Relaxed structures: Li2BeSiO4

The amount of F in Li2BeSiO4 was varied, by putting it in place of one O atom (site 1 of 2) in cells of 32 and 16 atoms. In each cell the atoms and the lattice relaxed.

Li2BeSiO4 (C2221), relaxed in PBEsol (Quantum ESPRESSO):
{"group": "C222_1", "cell": {"a": 6.857, "b": 6.918, "c": 6.107}, "sites": [["Be", "4a", 0.181, 0.5, 0.5], ["Li", "4a", 0.1824, 0.5, 0], ["Li", "4b", 0, 0.1963, 0.75], ["O", "8c", 0.0308, 0.3142, 0.4676], ["O", "8c", 0.1872, 0.0334, 0.2194], ["Si", "4b", 0, 0.1802, 0.25]]}

F substituting for O (site 1 of 2) in Li2BeSiO4 (C2221), 6.25% F, spin-polarized, relaxed in PBEsol (Quantum ESPRESSO):
32
Lattice="6.9336 0.1525 0.1049 -0.1546 -6.9904 -0.0487 -3.4826 3.3767 -6.1454" pbc="T T T"
O -0.302 2.132 -5.967
Li 1.217 3.385 -6.022
O 3.156 -1.247 -5.857
O -2.27 -3.306 -4.795
O 1.096 0.173 -4.802
Si -0.274 1.104 -4.678
Li -0.108 -1.478 -4.639
O -1.503 -0.007 -4.572
Li 3.5 2.21 -4.553
Si 3.365 -2.155 -4.522
O 2.081 -3.189 -4.373
O 3.529 -1.208 -3.198
Li -1.234 -3.596 -3.139
Be 4.591 0.051 -3.045
Li 2.052 0.152 -3.024
Be 1.337 -3.325 -2.94
O 0.171 -2.185 -2.853
F 0.496 -4.678 -2.839
O 3.628 1.383 -2.84
O 2.281 -3.503 -1.652
O 5.531 -0.128 -1.693
Li -0.369 -5.635 -1.508
Si 3.417 -4.692 -1.53
Li 3.523 -2.046 -1.507
Si -0.094 -1.25 -1.537
O 4.802 -3.804 -1.343
O 1.152 -0.204 -1.274
O 3.104 -5.663 -0.249
Li 1.126 -3.532 -0.11
O 6.562 -2.042 -0.118
Be 2.172 0.06 -0.006
Be 5.58 -3.392 0.058

F substituting for O (site 1 of 2) in Li2BeSiO4 (C2221), 12.5% F, spin-polarized, relaxed in PBEsol (Quantum ESPRESSO):
16
Lattice="3.363 -3.4513 -0.0062 3.6296 3.7094 0.1961 0.1725 0.1791 6.1297" pbc="T T T"
O 3.222 -1.233 0.221
O 1.284 0.246 1.355
Si 3.279 -2.277 1.491
Li 3.661 2.296 1.59
O 5.632 0.36 1.744
Li 2.343 0.224 3.11
Be 4.957 0.433 3.263
F 3.971 -0.786 3.414
O 3.913 1.69 3.372
O 5.921 0.26 4.553
Li 3.488 -1.966 4.686
Si 3.751 2.584 4.734
O 1.435 -0.152 4.82
O 3.405 1.571 5.984
Be 2.367 0.223 6.138
Li 4.864 0.205 6.212
